Relaxed structures: SnSi5C6

In SnSi5C6, every Sn atom was replaced by Hf or Ta. Each began in the structure of SnSi5C6, and the atoms and the lattice relaxed within its symmetry.

SnSi5C6 (Pm), relaxed in PBE:
{"group": "Pm", "cell": {"a": 5.514, "b": 3.176, "c": 7.797, "beta": 90.01}, "sites": [["C", "1a", 0.0042, 0, 0.0064], ["C", "1a", 0.3063, 0, 0.6734], ["C", "1a", 0.6656, 0, 0.3064], ["C", "1b", 0.1664, 0.5, 0.3361], ["C", "1b", 0.4971, 0.5, 0.993], ["C", "1b", 0.8623, 0.5, 0.687], ["Si", "1a", 0.0032, 0, 0.2487], ["Si", "1a", 0.3282, 0, 0.916], ["Si", "1b", 0.1651, 0.5, 0.5874], ["Si", "1b", 0.496, 0.5, 0.2382], ["Si", "1b", 0.8391, 0.5, 0.9254], ["Sn", "1a", 0.6665, 0, 0.582]]}
